Hexagonal TiMnRh6 from first principles

The starting structure is that of TiNi3 (P63/mmc), with the Ti on one of its sites replaced by Mn, and Ni replaced by Rh.

Method
VASP relaxed the atoms and the lattice in PBE, with PBE PAW potentials (Ti_pv, Mn_pv, Rh_pv), a 520 eV cutoff, Gaussian smearing of 0.1 eV and 6×6×3 k-points along the computed cell's own vectors. The spins are collinear and spin–orbit coupling is left out, so no moment has an orbital part. An atom's moment is the part within a sphere round it, so the atoms' moments needn't add up to the cell's. In a test, such moments on V to Ni lay typically 0.2 to 0.4 μB from measured ordered moments. In a test, a search of spin orders like the one below ended with antiparallel spins for three in four known antiferromagnets, and with parallel ones for seven in eight ferromagnets.

Computing times, on virtual CPUs of a shared Intel Xeon server
Method | k-points | Work | Runs | Total CPU time
PBE (VASP) | 6×6×3 | 1 cell of 16 atoms, relaxed | 5 | 1.8 h
A total includes any relaxation, mostly from another method's geometry, and further runs for band edges, spin states, other properties or references, whose cells and meshes can differ.

The PBE formation energy is against the pure elements, each relaxed by the same method, and has no fitted corrections. In a test on known compounds, such values lay typically 0.05 eV per atom from measured enthalpies, and over 0.18 in one case of ten. It doesn't show whether the crystal is stable against other compounds.

Structure
The crystal is hexagonal (P63/mmc). Its 16-atom cell in JSON:
{"lattice_angstrom": [[5.4297, 0.0, 0.0], [-2.7149, 4.7023, 0.0], [0.0, 0.0, 8.7609]], "species": ["Ti", "Ti", "Mn", "Mn", "Rh", "Rh", "Rh", "Rh", "Rh", "Rh", "Rh", "Rh", "Rh", "Rh", "Rh", "Rh"], "fractional": [[0.6667, 0.3333, 0.75], [0.3333, 0.6667, 0.25], [0.0, 0.0, 0.5], [0.0, 0.0, 0.0], [0.5, 0.5, 0.0], [0.5, 0.0, 0.5], [0.8359, 0.6717, 0.25], [0.1641, 0.8359, 0.75], [0.6717, 0.8359, 0.75], [0.3283, 0.1641, 0.25], [0.8359, 0.1641, 0.25], [0.1641, 0.3283, 0.75], [0.0, 0.5, 0.0], [0.0, 0.5, 0.5], [0.5, 0.5, 0.5], [0.5, 0.0, 0.0]]}

Spin moments in μB, in the same order of atoms:
PBE: 0.00 0.00 2.93 −2.93 0.00 0.00 0.00 0.00 0.00 0.00 0.00 0.00 0.00 0.00 0.00 0.00

Results
Net spin moment of the 16-atom cell: PBE gives 0.00 μB
Formation energy: PBE gives −0.368 eV/atom
Volume: PBE gives 13.98 Å³ per atom

In PBE the state given has antiparallel spins that cancel, and no gap or one of under 0.1 eV. Its spins started with sizes of 4 μB on Mn. The crystal was first relaxed from a start with parallel spins, and one other pattern of signs was then tried at that geometry. That lay 54 meV per atom of Mn below the first state, so it was relaxed in its turn and is the one given. The first had parallel spins, with a net moment of 3.64 μB for this cell. An order that wasn't tried may lie lower. The relaxation kept the symmetry of the atoms and their starting spins. Any distortions of under 0.02 Å were then averaged out.